Relaxed structures: PtNiGa2

In PtNiGa2, every Ni atom was replaced by Cu or Pd. Each began in the structure of PtNiGa2, and the atoms and the lattice relaxed within its symmetry.

PtPdGa2 (P4/mmm), held on the lattice of PtNiGa2, relaxed in PBEsol (GPAW) (doubtful):
{"group": "P4/mmm", "cell": {"a": 3.001, "c": 5.941}, "sites": [["Ga", "2h", 0.5, 0.5, 0.2535], ["Pd", "1b", 0, 0, 0.5], ["Pt", "1a", 0, 0, 0]]}
